Cubic Mo12Al3Ir from first principles

Mo12Al3Ir was modelled from Mo3Ir (Pm-3n) by replacing 75% of the Ir by Co in an ordered pattern, then replacing Co by Al.

Structure relaxed by r2SCAN in the program VASP. Relaxed separately: the machine-learned potential SevenNet-0.

Computing times, on virtual CPUs of a shared AMD EPYC server
Method | k-points | One run
r2SCAN (VASP) | 6×6×6 | 3.6 min on 12 CPUs
rMS-RPBEl (VASP) | 6×6×6 | 3.5 min on 8 CPUs
SevenNet-0 | n/a | under 1 s on 1 CPU
One run is the wall time to compute the 16-atom cell from scratch, at fixed geometry with those k-points, plus any analysis of its bands, orbitals and charges, which differs between methods.

The density of states is a broadened average over interpolated bands, and can be 20% or more from the value at the Fermi level itself.

The crystal is cubic (Fm-3). Its primitive cell in extended XYZ format, in Å:
16
Lattice="4.9608 0 4.9608 0 4.9608 4.9608 0 -4.9608 4.9608" pbc="T T T"
Mo 1.23 0.002 2.48
Mo 1.23 -0.002 7.441
Mo 3.731 0.002 12.402
Mo 3.731 -0.002 7.441
Mo 2.48 -1.23 4.963
Mo 2.48 -1.23 9.92
Mo 2.48 1.23 9.923
Mo 2.48 1.23 4.959
Mo 0.002 2.48 3.731
Mo 4.959 -2.48 8.692
Mo 0.002 -2.48 6.19
Mo 4.959 2.48 11.151
Al 0 0 0
Al 0 0 4.961
Al 2.48 -2.48 7.441
Ir 2.48 2.48 7.441

At 0 K, SevenNet-0 finds no imaginary vibration at the zone centre.

Property | Method and value
Formation energy (eV/atom) | r2SCAN gives −0.193, SevenNet-0 gives −0.262
Volume per atom (Å³) | r2SCAN gives 15.26, SevenNet-0 gives 15.53
Bulk modulus (GPa) | SevenNet-0 gives 235
Density of states within 0.4 eV of E_F (states/eV per atom) | r2SCAN gives 0.68

It has no band gap in r2SCAN, and the states at the Fermi level are mainly Mo d.